La2ScYO6 (P4/mmm)

La2ScYO6 was modelled from La2GaAlO6 (P4/mmm; itself made from LaAlO3 by substitution) by replacing Ga by Sc, then replacing Al by Y.

How was it computed?
We optimised the atoms and lattice with plane-wave PBEsol in VASP, keeping the symmetry. For comparison we relaxed it with the machine-learned potential PET-OMat-S.

Computing times, on virtual CPUs of a shared server
Method | k-points | One run
PBEsol (VASP) | 8×8×4 | 2.7 min on 2 CPUs
PET-OMat-S | n/a | under 1 s on 1 CPU
One run is the wall time to compute the 10-atom cell from scratch, at fixed geometry with those k-points, plus any analysis of its bands, orbitals and charges, which differs between methods.

A machine-learned potential finds that this structure, once disturbed, distorts and gains at least 350 meV per atom.

What does the calculation predict?
Method | Band gap (eV) | Formation energy (eV/atom) | Volume per atom (Å³) | Harmonic-mean electron mass (m_e)
PBEsol | 1.83 | −3.247 | 14.33 | 0.780
PET-OMat-S | n/a | n/a | 14.81 | n/a

In PBEsol the gap is direct; the valence edge is mainly O p and Y p; the conduction edge is mainly La d.

What is known of its stability?
At 0 K, PET-OMat-S finds it unstable, with imaginary vibration at the zone centre (down to 254i cm⁻¹).

Where are the atoms?
The crystal is tetragonal (P4/mmm). Its primitive cell in POSCAR format:
La2ScYO6
1.0
4.1617 0 0
0 4.1617 0
0 0 8.2733
O Y Sc La
6 1 1 2
Direct
0.5 0 0
0 0.5 0
0 0 0.2399
0.5 0 0.5
0 0.5 0.5
0 0 0.7601
0 0 0.5
0 0 0
0.5 0.5 0.241
0.5 0.5 0.759

Y has 6 O at 2.08 to 2.15 Å; Sc has 6 O at 1.98 to 2.08 Å.